Relaxed structures: LuIn2

In LuIn2, every In atom was replaced by Al, Zn, Ga or Ag. Each began in the structure of LuIn2, and the atoms and the lattice relaxed within its symmetry.

LuIn2 (P6/mmm), relaxed in r2SCAN (our DFT code):
{"group": "P6/mmm", "cell": {"a": 4.983, "c": 3.357}, "sites": [["In", "2c", "1/3", "2/3", 0], ["Lu", "1b", 0, 0, 0.5]]}

LuIn2 (P6/mmm), relaxed in r2SCAN+SOC (our DFT code):
{"group": "P6/mmm", "cell": {"a": 4.978, "c": 3.354}, "sites": [["In", "2c", "1/3", "2/3", 0], ["Lu", "1b", 0, 0, 0.5]]}

LuIn2 (P6/mmm), relaxed in mBEEF (VASP):
{"group": "P6/mmm", "cell": {"a": 4.959, "c": 3.354}, "sites": [["In", "2c", "1/3", "2/3", 0], ["Lu", "1b", 0, 0, 0.5]]}

LuIn2 (P6/mmm), relaxed in HSE06 (our DFT code):
{"group": "P6/mmm", "cell": {"a": 5.042, "c": 3.346}, "sites": [["In", "2c", "1/3", "2/3", 0], ["Lu", "1b", 0, 0, 0.5]]}

LuAl2 (P6/mmm), relaxed in r2SCAN (our DFT code):
{"group": "P6/mmm", "cell": {"a": 4.508, "c": 3.318}, "sites": [["Al", "2c", "1/3", "2/3", 0], ["Lu", "1b", 0, 0, 0.5]]}

LuAl2 (P6/mmm), relaxed in PBEsol (our DFT code):
{"group": "P6/mmm", "cell": {"a": 4.51, "c": 3.26}, "sites": [["Al", "2c", "1/3", "2/3", 0], ["Lu", "1b", 0, 0, 0.5]]}

LuAl2 (P6/mmm), relaxed in r2SCAN+SOC (our DFT code):
{"group": "P6/mmm", "cell": {"a": 4.508, "c": 3.308}, "sites": [["Al", "2c", "1/3", "2/3", 0], ["Lu", "1b", 0, 0, 0.5]]}

LuAl2 (P6/mmm), relaxed in mBEEF (VASP):
{"group": "P6/mmm", "cell": {"a": 4.463, "c": 3.337}, "sites": [["Al", "2c", "1/3", "2/3", 0], ["Lu", "1b", 0, 0, 0.5]]}

LuAl2 (P6/mmm), relaxed in HSE06 (our DFT code):
{"group": "P6/mmm", "cell": {"a": 4.51, "c": 3.378}, "sites": [["Al", "2c", "1/3", "2/3", 0], ["Lu", "1b", 0, 0, 0.5]]}

LuZn2 (P6/mmm), relaxed in r2SCAN (our DFT code):
{"group": "P6/mmm", "cell": {"a": 4.376, "c": 3.364}, "sites": [["Lu", "1b", 0, 0, 0.5], ["Zn", "2c", "1/3", "2/3", 0]]}

LuZn2 (P6/mmm), relaxed in PBEsol (our DFT code):
{"group": "P6/mmm", "cell": {"a": 4.362, "c": 3.304}, "sites": [["Lu", "1b", 0, 0, 0.5], ["Zn", "2c", "1/3", "2/3", 0]]}

LuZn2 (P6/mmm), relaxed in r2SCAN+SOC (our DFT code):
{"group": "P6/mmm", "cell": {"a": 4.375, "c": 3.356}, "sites": [["Lu", "1b", 0, 0, 0.5], ["Zn", "2c", "1/3", "2/3", 0]]}

LuZn2 (P6/mmm), relaxed in mBEEF (VASP):
{"group": "P6/mmm", "cell": {"a": 4.404, "c": 3.348}, "sites": [["Lu", "1b", 0, 0, 0.5], ["Zn", "2c", "1/3", "2/3", 0]]}

LuZn2 (P6/mmm), relaxed in HSE06 (our DFT code):
{"group": "P6/mmm", "cell": {"a": 4.451, "c": 3.411}, "sites": [["Lu", "1b", 0, 0, 0.5], ["Zn", "2c", "1/3", "2/3", 0]]}

LuGa2 (P6/mmm), unstable to distortion according to a learned potential, relaxed in PBEsol (our DFT code):
{"group": "P6/mmm", "cell": {"a": 4.309, "c": 3.424}, "sites": [["Ga", "2c", "1/3", "2/3", 0], ["Lu", "1b", 0, 0, 0.5]]}

LuGa2 (P6/mmm), unstable to distortion according to a learned potential, relaxed in r2SCAN+SOC (our DFT code):
{"group": "P6/mmm", "cell": {"a": 4.303, "c": 3.505}, "sites": [["Ga", "2c", "1/3", "2/3", 0], ["Lu", "1b", 0, 0, 0.5]]}

LuGa2 (P6/mmm), unstable to distortion according to a learned potential, relaxed in mBEEF (VASP):
{"group": "P6/mmm", "cell": {"a": 4.328, "c": 3.441}, "sites": [["Ga", "2c", "1/3", "2/3", 0], ["Lu", "1b", 0, 0, 0.5]]}

LuGa2 (P6/mmm), unstable to distortion according to a learned potential, relaxed in HSE06 (our DFT code):
{"group": "P6/mmm", "cell": {"a": 4.376, "c": 3.457}, "sites": [["Ga", "2c", "1/3", "2/3", 0], ["Lu", "1b", 0, 0, 0.5]]}

LuAg2 (P6/mmm), unstable to distortion according to a learned potential, relaxed in PBEsol (our DFT code):
{"group": "P6/mmm", "cell": {"a": 4.664, "c": 3.188}, "sites": [["Ag", "2c", "1/3", "2/3", 0], ["Lu", "1b", 0, 0, 0.5]]}

LuAg2 (P6/mmm), unstable to distortion according to a learned potential, relaxed in r2SCAN+SOC (our DFT code):
{"group": "P6/mmm", "cell": {"a": 4.679, "c": 3.288}, "sites": [["Ag", "2c", "1/3", "2/3", 0], ["Lu", "1b", 0, 0, 0.5]]}

LuAg2 (P6/mmm), unstable to distortion according to a learned potential, relaxed in mBEEF (VASP):
{"group": "P6/mmm", "cell": {"a": 4.665, "c": 3.319}, "sites": [["Ag", "2c", "1/3", "2/3", 0], ["Lu", "1b", 0, 0, 0.5]]}

LuAg2 (P6/mmm), unstable to distortion according to a learned potential, relaxed in HSE06 (our DFT code):
{"group": "P6/mmm", "cell": {"a": 4.738, "c": 3.312}, "sites": [["Ag", "2c", "1/3", "2/3", 0], ["Lu", "1b", 0, 0, 0.5]]}

LuAg2 (P6/mmm), held on the lattice of LuIn2, relaxed in r2SCAN (our DFT code):
{"group": "P6/mmm", "cell": {"a": 4.983, "c": 3.357}, "sites": [["Ag", "2c", "1/3", "2/3", 0], ["Lu", "1b", 0, 0, 0.5]]}

LuAg2 (P6/mmm), held on the lattice of LuIn2, relaxed in PBEsol (our DFT code):
{"group": "P6/mmm", "cell": {"a": 4.95, "c": 3.312}, "sites": [["Ag", "2c", "1/3", "2/3", 0], ["Lu", "1b", 0, 0, 0.5]]}

LuAg2 (P6/mmm), held on the lattice of LuIn2, relaxed in r2SCAN+SOC (our DFT code):
{"group": "P6/mmm", "cell": {"a": 4.977, "c": 3.355}, "sites": [["Ag", "2c", "1/3", "2/3", 0], ["Lu", "1b", 0, 0, 0.5]]}

LuAg2 (P6/mmm), held on the lattice of LuIn2, relaxed in mBEEF (VASP):
{"group": "P6/mmm", "cell": {"a": 4.958, "c": 3.353}, "sites": [["Ag", "2c", "1/3", "2/3", 0], ["Lu", "1b", 0, 0, 0.5]]}

LuAg2 (P6/mmm), held on the lattice of LuIn2, relaxed in HSE06 (our DFT code):
{"group": "P6/mmm", "cell": {"a": 5.041, "c": 3.346}, "sites": [["Ag", "2c", "1/3", "2/3", 0], ["Lu", "1b", 0, 0, 0.5]]}
